Trigonal ScAl2BAs4 from first principles

ScAl2BAs4 was built from GaAl2BN4 (P3m1; itself made from AlN by substitution) by replacing Ga by Sc, then replacing N by As.

Method
PBE: plane-wave DFT (VASP), gave the structure
PET-MAD-S 1.6: machine-learned potential, relaxed for itself

Computing times, on virtual CPUs of a shared server
Method | k-points | One run
PBE (VASP) | 8×8×2 | 80 s on 1 CPU
PET-MAD-S 1.6 | n/a | under 1 s on 1 CPU
One run is the wall time to compute the 8-atom cell from scratch, at fixed geometry with those k-points, plus any analysis of its bands, orbitals and charges, which differs between methods.

A machine-learned potential finds that this structure, once disturbed, distorts and gains at least 65 meV per atom.

Structure
The crystal is trigonal (P3m1). Its primitive cell in POSCAR format:
ScAl2BAs4
1.0
3.9029 0 0
-1.9514 3.38 0
0 0 13.5259
B As Al Sc
1 4 2 1
Direct
0.6667 0.3333 0.9975
0 0 0.4439
0.6667 0.3333 0.1517
0 0 0.9489
0.6667 0.3333 0.6966
0.6667 0.3333 0.5133
0 0 0.763
0 0 0.2451

Sc has 4 As at 2.58 to 2.69 Å; Al has 4 As at 2.43 to 2.51 Å; B has 4 As at 2.09 to 2.35 Å.

Stability
At 0 K, PET-MAD-S 1.6 finds it unstable against strain.

Properties
Method | Band gap (eV) | Formation energy (eV/atom) | Volume per atom (Å³)
PBE | 0.24 | −0.243 | 22.30
PET-MAD-S 1.6 | n/a | −0.366 | 21.86

The PBE gap is so narrow that the bands may be crossed or inverted.